Relaxed structures: Ti5Mo2C3N4

Biaxial strain was applied to Ti5Mo2C3N4 in the (001) plane. Positive strain is tensile. Indices refer to the conventional cell of the ordered crystal (Cm). The atoms and the rest of the lattice relaxed, so that the only stress is the imposed one.

Ti5Mo2C3N4 (Cm), -3% biaxial strain in the (001) plane, relaxed in PBEsol (Quantum ESPRESSO):
{"group": "Cm", "cell": {"a": 12.712, "b": 2.913, "c": 7.529, "beta": 111.17}, "sites": [["C", "2a", 0.1426, 0, 0.9198], ["C", "2a", 0.3566, 0.5, 0.072], ["C", "2a", 0.4282, 0, 0.7831], ["Mo", "2a", 0.2104, 0.5, 0.1323], ["Mo", "2a", 0.4985, 0.5, 0.9943], ["N", "2a", 0.001, 0, 0.4995], ["N", "2a", 0.0717, 0.5, 0.2293], ["N", "2a", 0.2146, 0.5, 0.6411], ["N", "2a", 0.2876, 0, 0.3652], ["Ti", "2a", 0.0721, 0.5, 0.7122], ["Ti", "2a", 0.1454, 0, 0.4324], ["Ti", "2a", 0.2855, 0, 0.8554], ["Ti", "2a", 0.3597, 0.5, 0.5765], ["Ti", "2a", 0.4259, 0, 0.2867]]}

Ti5Mo2C3N4 (Cm), -1.5% biaxial strain in the (001) plane, relaxed in PBEsol (Quantum ESPRESSO):
{"group": "Cm", "cell": {"a": 12.908, "b": 2.958, "c": 7.459, "beta": 111.5}, "sites": [["C", "2a", 0.1425, 0, 0.9218], ["C", "2a", 0.3567, 0.5, 0.0719], ["C", "2a", 0.4278, 0, 0.7831], ["Mo", "2a", 0.2124, 0.5, 0.1332], ["Mo", "2a", 0.4972, 0.5, 0.9939], ["N", "2a", 0.0011, 0, 0.499], ["N", "2a", 0.072, 0.5, 0.2284], ["N", "2a", 0.2142, 0.5, 0.6404], ["N", "2a", 0.2879, 0, 0.3654], ["Ti", "2a", 0.072, 0.5, 0.7142], ["Ti", "2a", 0.1454, 0, 0.4305], ["Ti", "2a", 0.2855, 0, 0.8556], ["Ti", "2a", 0.3597, 0.5, 0.5763], ["Ti", "2a", 0.4257, 0, 0.2863]]}

Ti5Mo2C3N4 (Cm), +1.5% biaxial strain in the (001) plane, relaxed in PBEsol (Quantum ESPRESSO):
{"group": "Cm", "cell": {"a": 13.301, "b": 3.048, "c": 7.34, "beta": 112.21}, "sites": [["C", "2a", 0.142, 0, 0.9272], ["C", "2a", 0.3569, 0.5, 0.0711], ["C", "2a", 0.4272, 0, 0.7828], ["Mo", "2a", 0.2189, 0.5, 0.1328], ["Mo", "2a", 0.4923, 0.5, 0.9943], ["N", "2a", 0.0009, 0, 0.4977], ["N", "2a", 0.0734, 0.5, 0.2267], ["N", "2a", 0.2136, 0.5, 0.6392], ["N", "2a", 0.2873, 0, 0.3651], ["Ti", "2a", 0.0721, 0.5, 0.7185], ["Ti", "2a", 0.144, 0, 0.4275], ["Ti", "2a", 0.2852, 0, 0.8542], ["Ti", "2a", 0.36, 0.5, 0.5757], ["Ti", "2a", 0.4263, 0, 0.287]]}

Ti5Mo2C3N4 (Cm), +3% biaxial strain in the (001) plane, relaxed in PBEsol (Quantum ESPRESSO):
{"group": "Cm", "cell": {"a": 13.498, "b": 3.093, "c": 7.295, "beta": 112.63}, "sites": [["C", "2a", 0.1421, 0, 0.93], ["C", "2a", 0.3569, 0.5, 0.0705], ["C", "2a", 0.4273, 0, 0.7831], ["Mo", "2a", 0.2225, 0.5, 0.1317], ["Mo", "2a", 0.4898, 0.5, 0.9961], ["N", "2a", 0.0005, 0, 0.4977], ["N", "2a", 0.0736, 0.5, 0.2263], ["N", "2a", 0.2136, 0.5, 0.6386], ["N", "2a", 0.2866, 0, 0.364], ["Ti", "2a", 0.0727, 0.5, 0.7203], ["Ti", "2a", 0.1416, 0, 0.4271], ["Ti", "2a", 0.2848, 0, 0.852], ["Ti", "2a", 0.3601, 0.5, 0.5745], ["Ti", "2a", 0.4279, 0, 0.2881]]}

Ti5Mo2C3N4 (Cm), +3% biaxial strain in the (001) plane, other dimensions held, relaxed in PBEsol (Quantum ESPRESSO):
{"group": "Cm", "cell": {"a": 13.498, "b": 3.093, "c": 7.426, "beta": 112.44}, "sites": [["C", "2a", 0.1423, 0, 0.9304], ["C", "2a", 0.3569, 0.5, 0.0701], ["C", "2a", 0.4275, 0, 0.7834], ["Mo", "2a", 0.2229, 0.5, 0.1307], ["Mo", "2a", 0.4887, 0.5, 0.9948], ["N", "2a", 0.0004, 0, 0.4978], ["N", "2a", 0.0736, 0.5, 0.2271], ["N", "2a", 0.2135, 0.5, 0.6389], ["N", "2a", 0.2863, 0, 0.3638], ["Ti", "2a", 0.0733, 0.5, 0.7207], ["Ti", "2a", 0.1415, 0, 0.4272], ["Ti", "2a", 0.2849, 0, 0.8517], ["Ti", "2a", 0.3603, 0.5, 0.5752], ["Ti", "2a", 0.4278, 0, 0.2881]]}
